Relaxed structures: AgCrO2

Films of AgCrO2 with (10-10) faces were cut to different thicknesses. Each has the bulk's composition, and bare surfaces. The in-plane lattice was held at the bulk's, and all atoms relaxed.

The (10-10) surface of AgCrO2 (R-3m), 4.4 Å film, spin-polarized, not the ground state, relaxed in PBE (VASP):
20
Lattice="18.697 0 0 0 3.0195 0 0 0 16.4867" pbc="T T F"
O 14.487 1.51 6.207
Ag 12.379 1.51 6.403
Cr 15.38 0 6.942
O 10.415 1.51 6.882
Cr 2.891 1.51 7.099
O 8.347 0 7.448
Ag 6.267 0 7.521
O 4.009 0 7.611
O 16.606 1.51 7.633
Ag 0 1.51 8.243
Cr 9.349 1.51 8.243
O 14.688 0 8.875
O 2.091 1.51 8.854
O 10.35 0 9.039
Ag 12.43 0 8.966
Cr 15.806 1.51 9.387
Cr 3.317 0 9.544
O 8.282 1.51 9.605
Ag 6.318 1.51 10.084
O 4.21 1.51 10.279

The (10-10) surface of AgCrO2 (R-3m), 5.2 Å film, spin-polarized, not the ground state, relaxed in PBE (VASP):
24
Lattice="18.697 0 0 0 3.0195 0 0 0 17.3584" pbc="T T F"
O 10.464 1.51 6.228
O 4.186 0 6.334
Ag 12.524 1.51 6.369
O 14.605 1.51 6.539
Ag 6.237 0 6.89
Cr 3.459 1.51 7.192
O 8.283 0 7.314
Cr 15.406 0 7.407
Cr 9.444 1.51 7.563
O 16.553 1.51 8.181
Ag 0.011 1.51 8.432
O 10.274 0 8.702
O 2.191 1.51 8.657
Ag 12.454 0 8.926
O 14.609 0 9.177
Cr 3.021 0 9.795
O 4.182 1.51 10.044
Cr 15.755 1.51 9.951
Cr 9.006 0 10.166
Ag 6.228 1.51 10.468
O 16.557 0 10.82
Ag 18.638 0 10.989
O 8.279 1.51 11.024
O 2 0 11.131
